Relaxed structures: W3MoSi8

One point defect at a time was put into W3MoSi8: Si vacancy (site 1 of 4); W vacancy (site 2 of 2); C interstitial. The perfect cell has 24 atoms. Its lattice was held, and the atoms relaxed.

A neutral Si vacancy (site 1 of 4) in W3MoSi8 (P2/m), 24-atom cell, relaxed in PBEsol:
23
Lattice="4.516 4.525 0.0126 4.516 -4.525 0.0126 -4.475 0 -7.8453" pbc="T T T"
Si 3.425 0 -7.156
Si -1.126 0 -7.068
Si 0.028 -2.217 -6.477
Si 0.028 2.217 -6.477
W 1.205 0 -5.903
W 5.619 0 -5.903
Si 2.306 -2.36 -5.201
Si 2.306 2.36 -5.201
Si 3.388 0 -4.539
Mo 4.552 -2.221 -3.888
Mo 4.552 2.221 -3.888
Si 1.048 0 -3.328
Si 5.741 0 -3.336
Si 2.297 -2.289 -2.644
Si 2.297 2.289 -2.644
W 3.386 0 -1.947
W 7.904 0 -1.881
Si 4.521 -2.258 -1.301
Si 4.521 2.258 -1.301
Si 1.145 0 -0.676
Si 5.629 0 -0.642
W 2.257 -2.266 -0.004
W 2.257 2.266 -0.004

A neutral W vacancy (site 2 of 2) in W3MoSi8 (P2/m), 24-atom cell, relaxed in PBEsol:
{"group": "C2/m", "cell": {"a": 9.032, "b": 9.05, "c": 9.032, "beta": 119.86}, "sites": [["Mo", "2c", 0, 0, 0.5], ["Mo", "2d", 0, 0.5, 0.5], ["Si", "4i", 0.1641, 0, 0.3229], ["Si", "4i", 0.1656, 0.5, 0.3325], ["Si", "4i", 0.1688, 0, 0.8334], ["Si", "4i", 0.1736, 0.5, 0.837], ["Si", "8j", 0.0801, 0.2421, 0.9197], ["Si", "8j", 0.0836, 0.2523, 0.4168], ["W", "2b", 0, 0.5, 0], ["W", "8j", 0.2489, 0.2497, 0.7503]]}

A neutral C interstitial in W3MoSi8 (P2/m), 24-atom cell, relaxed in PBEsol:
25
Lattice="4.516 4.525 0.0126 4.516 -4.525 0.0126 -4.475 0 -7.8453" pbc="T T T"
W 2.262 2.305 -7.794
W 2.342 -2.222 -7.715
Si -1.144 0.045 -7.12
Si 3.415 0.078 -7.1
Si 0.029 -2.199 -6.495
Si 0.022 2.312 -6.46
W 1.131 -4.473 -5.836
W 1.14 0.035 -5.833
Si 2.258 -2.219 -5.169
Si 2.248 2.313 -5.217
Si -1.133 0.034 -4.514
Si 3.39 0.019 -4.519
Mo 4.488 -2.233 -3.883
Mo 4.49 2.304 -3.874
Si 1.098 -0.002 -3.23
Si 5.591 0.027 -3.207
Si 2.257 2.135 -2.758
Si 2.254 -2.234 -2.575
W 3.478 -4.436 -1.888
W 3.344 0.051 -1.903
C 6.321 -1.074 -1.562
Si 4.476 -2.188 -1.269
Si 4.518 2.315 -1.284
Si 1.133 0.078 -0.594
Si 5.488 0.178 -0.496
